Relaxed structures: BiCl3

A uniaxial stress strained a sheet of BiCl3 in its plane, at right angles to a shortest lattice vector. Positive strain is tensile. The atoms and the rest of the lattice relaxed, so that the only stress is the imposed one.

A sheet of BiCl3, relaxed in LDA (SIESTA):
8
Lattice="5.9354 -3.4268 0 0 6.8536 0 0 0 16.1218" pbc="T T F"
Cl 0.893 0.516 6.508
Cl 5.042 0.516 6.508
Cl 2.968 4.109 6.508
Bi 4.946 -1.713 8.061
Bi 0.989 5.14 8.061
Cl 2.968 -0.682 9.613
Cl 0.893 2.911 9.613
Cl 5.042 2.911 9.613

A sheet of BiCl3, -1.6% uniaxial strain in its plane, at right angles to a shortest lattice vector, relaxed in PBE (GPAW):
8
Lattice="6.0555 -3.5874 0 0 7.1749 0 0 0 16.1218" pbc="T T F"
Cl 0.837 0.461 6.49
Cl 5.218 0.461 6.49
Cl 3.028 4.426 6.49
Bi 5.068 -1.794 8.061
Bi 0.987 5.381 8.061
Cl 3.028 -0.838 9.632
Cl 0.837 3.127 9.631
Cl 5.218 3.127 9.631

A sheet of BiCl3, -1.6% uniaxial strain in its plane, at right angles to a shortest lattice vector, relaxed in LDA (SIESTA):
8
Lattice="5.8388 -3.4666 0 0 6.9332 0 0 0 16.1218" pbc="T T F"
Cl 0.912 0.499 6.509
Cl 4.927 0.499 6.509
Cl 2.919 4.169 6.503
Bi 4.89 -1.733 8.061
Bi 0.949 5.2 8.061
Cl 2.919 -0.702 9.619
Cl 0.912 2.968 9.612
Cl 4.927 2.968 9.612

A sheet of BiCl3, -0.8% uniaxial strain in its plane, at right angles to a shortest lattice vector, relaxed in PBE (GPAW):
8
Lattice="6.1048 -3.5699 0 0 7.1398 0 0 0 16.1218" pbc="T T F"
Cl 0.83 0.468 6.492
Cl 5.274 0.468 6.492
Cl 3.052 4.402 6.491
Bi 5.098 -1.785 8.061
Bi 1.007 5.355 8.061
Cl 3.052 -0.832 9.631
Cl 0.83 3.101 9.63
Cl 5.274 3.101 9.63

A sheet of BiCl3, -0.8% uniaxial strain in its plane, at right angles to a shortest lattice vector, relaxed in LDA (SIESTA):
8
Lattice="5.8862 -3.4468 0 0 6.8937 0 0 0 16.1218" pbc="T T F"
Cl 0.903 0.508 6.509
Cl 4.983 0.508 6.509
Cl 2.943 4.139 6.505
Bi 4.917 -1.723 8.061
Bi 0.969 5.17 8.061
Cl 2.943 -0.692 9.617
Cl 0.903 2.939 9.613
Cl 4.983 2.939 9.613

A sheet of BiCl3, +0.8% uniaxial strain in its plane, at right angles to a shortest lattice vector, relaxed in PBE (GPAW):
8
Lattice="6.2032 -3.5361 0 0 7.0722 0 0 0 16.1218" pbc="T T F"
Cl 0.815 0.481 6.493
Cl 5.389 0.481 6.493
Cl 3.102 4.356 6.495
Bi 5.159 -1.768 8.061
Bi 1.044 5.304 8.061
Cl 3.102 -0.82 9.627
Cl 0.815 3.055 9.628
Cl 5.389 3.055 9.628

A sheet of BiCl3, +0.8% uniaxial strain in its plane, at right angles to a shortest lattice vector, relaxed in LDA (SIESTA):
8
Lattice="5.9812 -3.4069 0 0 6.8138 0 0 0 16.1218" pbc="T T F"
Cl 0.884 0.523 6.507
Cl 5.097 0.523 6.507
Cl 2.991 4.078 6.511
Bi 4.973 -1.703 8.061
Bi 1.008 5.11 8.061
Cl 2.991 -0.671 9.61
Cl 0.884 2.884 9.614
Cl 5.097 2.884 9.614

A sheet of BiCl3, +1.6% uniaxial strain in its plane, at right angles to a shortest lattice vector, relaxed in PBE (GPAW):
8
Lattice="6.2525 -3.5196 0 0 7.0392 0 0 0 16.1218" pbc="T T F"
Cl 0.806 0.486 6.494
Cl 5.446 0.486 6.494
Cl 3.126 4.334 6.497
Bi 5.19 -1.76 8.061
Bi 1.063 5.279 8.061
Cl 3.126 -0.815 9.624
Cl 0.806 3.033 9.628
Cl 5.446 3.033 9.628

A sheet of BiCl3, +1.6% uniaxial strain in its plane, at right angles to a shortest lattice vector, relaxed in LDA (SIESTA):
8
Lattice="6.0286 -3.388 0 0 6.7759 0 0 0 16.1218" pbc="T T F"
Cl 0.875 0.53 6.507
Cl 5.154 0.53 6.507
Cl 3.014 4.049 6.515
Bi 5.001 -1.694 8.061
Bi 1.028 5.082 8.061
Cl 3.014 -0.661 9.607
Cl 0.875 2.857 9.615
Cl 5.154 2.858 9.615

A sheet of BiCl3, +1.6% uniaxial strain in its plane, at right angles to a shortest lattice vector, other dimensions held, relaxed in PBE (GPAW):
8
Lattice="6.2525 -3.553 0 0 7.106 0 0 0 16.1218" pbc="T T F"
Cl 0.802 0.476 6.497
Cl 5.451 0.476 6.497
Cl 3.126 4.395 6.5
Bi 5.197 -1.777 8.061
Bi 1.055 5.33 8.061
Cl 3.126 -0.842 9.622
Cl 0.802 3.077 9.624
Cl 5.451 3.077 9.624

A sheet of BiCl3, +1.6% uniaxial strain in its plane, at right angles to a shortest lattice vector, other dimensions held, relaxed in LDA (SIESTA):
8
Lattice="6.0286 -3.4258 0 0 6.8516 0 0 0 16.1218" pbc="T T F"
Cl 0.871 0.517 6.511
Cl 5.158 0.517 6.511
Cl 3.014 4.122 6.515
Bi 5.01 -1.713 8.061
Bi 1.018 5.139 8.061
Cl 3.014 -0.696 9.607
Cl 0.871 2.909 9.61
Cl 5.158 2.909 9.61
